Crystal record: Ge4InBi3Te10 (Pm)

Ge4InBi3Te10 was modelled from Ge2Sb2Te5 (Cm) by replacing 75% of the Sb by Bi in an ordered pattern, then replacing Sb by In.

Method
We optimised the atoms and lattice with plane-wave r2SCAN in VASP, keeping the symmetry. We then ran the hybrid r2SCAN0 (VASP) on the result. For comparison we relaxed it with PBEsol (VASP).

Computing times, on virtual CPUs of a shared Intel Xeon server
Method | k-points | One run
r2SCAN (VASP) | 3×2×2 | not given
r2SCAN (GPAW) | 3×2×2 | 9.7 min on 8 CPUs
PBEsol (VASP) | 3×2×2 | not given
LAK (VASP) | 3×2×2 | not given
r2SCAN0 (VASP) | 2×1×1 | not given
One run is the wall time to compute the 18-atom cell from scratch, at fixed geometry with those k-points, plus any analysis of its bands, orbitals and charges, which differs between methods.

The r2SCAN0 k-mesh misses a band edge, which was reached by a step of 0.33 eV along the r2SCAN bands. Spin-orbit coupling is left out of the properties listed below, though the crystal holds Bi and Te.

Properties
Property | Method and value
Band gap (eV) | r2SCAN gives 0.28, r2SCAN0 gives 1.48, PBEsol gives 0.00
Formation energy (eV/atom) | r2SCAN gives −0.135, PBEsol gives −0.114
Volume per atom (Å³) | r2SCAN gives 33.18, PBEsol gives 31.03

With 4×3×3 k-points in place of 3×2×2, r2SCAN gives a formation energy of −0.113 eV/atom.

Stability
At 0 K, the machine-learned potential PET-MAD-S 1.6 finds it unstable, with imaginary vibration at the zone centre (down to 86i cm⁻¹).

Structure
The crystal is monoclinic (Pm). Its primitive cell in POSCAR format:
Ge4InBi3Te10
1.0
0 -6.0491 0
-7.1521 0 -6.7423
7.3109 0 -6.9144
Ge Bi In Te
4 3 1 10
Direct
0 0.5171 0.4809
0.5 0.0237 0.9993
0 0.7184 0.0857
0.5 0.2166 0.5647
0 0.8955 0.6702
0.5 0.3973 0.1733
0.5 0.6077 0.8114
0 0.1166 0.2956
0 0.5943 0.8229
0.5 0.0957 0.3088
0 0.7765 0.4001
0.5 0.2754 0.9008
0 0.9902 0.0244
0.5 0.4886 0.5107
0 0.1859 0.5841
0.5 0.6981 0.1138
0 0.4011 0.2196
0.5 0.9011 0.7338